IrPt2Pd2Ni3Si4 (Pm)

IrPt2Pd2Ni3Si4 was built from Pt3Pd2Ni3Si4 (Pm; itself made from Ni2Si by substitution) by replacing 33.3% of the Pt by Ir in an ordered pattern.

The geometry is from PBE (420 eV cutoff) under symmetry constraints. Values from the machine-learned potential SevenNet-0 follow a separate relaxation.

Computing times, on virtual CPUs of a shared Intel Xeon (Granite Rapids) server
Method | k-points | One run
PBE | 5×8×4 | 2 min on 2 CPUs
r2SCAN | 5×8×4 | 2.3 min on 1 CPU
SevenNet-0 | n/a | under 1 s on 1 CPU
One run is the wall time to compute the 12-atom cell from scratch, at fixed geometry with those k-points, plus any analysis of its bands, orbitals and charges, which differs between methods.

The density of states is a broadened average over interpolated bands, and can be 20% or more from the value at the Fermi level itself. The properties listed below are for a state with no moment on Ni.

data_IrPt2Pd2Ni3Si4
_symmetry_space_group_name_H-M 'Pm'
_symmetry_Int_Tables_number 6
_cell_length_a 5.991
_cell_length_b 3.741
_cell_length_c 7.17
_cell_angle_alpha 90
_cell_angle_beta 90.88
_cell_angle_gamma 90
loop_
_atom_site_label
_atom_site_fract_x
_atom_site_fract_y
_atom_site_fract_z
Si1 0.2633 0.5 0.6373
Si2 0.7608 0 0.8786
Si3 0.2226 0 0.1071
Si4 0.7369 0.5 0.3735
Ni1 0.3641 0 0.8205
Ni2 0.0566 0.5 0.9172
Ni3 0.8427 0 0.184
Pd1 0.1234 0.5 0.3108
Pd2 0.9941 0 0.5915
Ir1 0.6553 0.5 0.6921
Pt1 0.5219 0.5 0.08
Pt2 0.4584 0 0.4073

At 0 K, SevenNet-0 finds no imaginary vibration in a supercell of 48 atoms. Its PBE energy of mixing from Pt3Pd2Ni3Si4 and Ir3Pd2Ni3Si4 in the Pm structure is −11 meV/atom.

Formation energy (eV/atom): PBE gives −0.581, SevenNet-0 gives −0.626
Volume per atom (Å³): PBE gives 13.39, SevenNet-0 gives 13.36
Bulk modulus (GPa): SevenNet-0 gives 193
Density of states within 0.4 eV of E_F (states/eV per atom): PBE gives 0.30

It has no band gap in PBE.